Tetragonal PdSi3P4 from first principles

The starting structure is a calculated one from the Alexandria database (agm002186855).

How was it computed?
We optimised the atoms and lattice with plane-wave r2SCAN in VASP, keeping the symmetry. We then ran the hybrid HSE06 (VASP) on the result. For comparison we relaxed it with PBEsol (GPAW) and the machine-learned potential SevenNet-l3i5.

Computing times, on virtual CPUs of a shared Intel Xeon server
Method | k-points | One run
r2SCAN (VASP) | 10×10×10 | not given
r2SCAN (GPAW) | 10×10×10 | 7.7 min on 8 CPUs
PBEsol (GPAW) | 10×10×10 | 6.1 min on 2 CPUs
SCAN (VASP) | 10×10×10 | not given
HSE06 (VASP) | 6×6×6 | not given
SevenNet-l3i5 | n/a | under 1 s on 1 CPU
One run is the wall time to compute the 8-atom cell from scratch, at fixed geometry with those k-points, plus any analysis of its bands, orbitals and charges, which differs between methods.

The formation energy's elemental references include orthorhombic P.

Where are the atoms?
The crystal is tetragonal (I-42m). Its primitive cell in POSCAR format:
PdSi3P4
1.0
-2.6293 2.6293 5.2646
2.6293 -2.6293 5.2646
2.6293 2.6293 -5.2646
Si P Pd
3 4 1
Direct
0.5 0.5 0
0.25 0.75 0.5
0.75 0.25 0.5
0.1307 0.6209 0
0.3791 0.3791 0.5098
0.6209 0.1307 0
0.8693 0.8693 0.4902
0 0 0

Si has 4 P at 2.24 to 2.28 Å.

What is known of its stability?
At 0 K, SevenNet-l3i5 finds no imaginary vibration in a supercell of 64 atoms.

What does the calculation predict?
Property | Method and value
Band gap (eV) | r2SCAN gives 0.47, HSE06 gives 0.93, PBEsol gives 0.27
Formation energy (eV/atom) | r2SCAN gives −0.252, PBEsol gives −0.238, SevenNet-l3i5 gives −0.227
Volume per atom (Å³) | r2SCAN gives 18.20, PBEsol gives 18.22, SevenNet-l3i5 gives 18.71
Bulk modulus (GPa) | SevenNet-l3i5 gives 86
Harmonic-mean electron mass (m_e) | r2SCAN gives 0.440

In r2SCAN the gap is indirect; the valence edge is mainly P p and Pd d.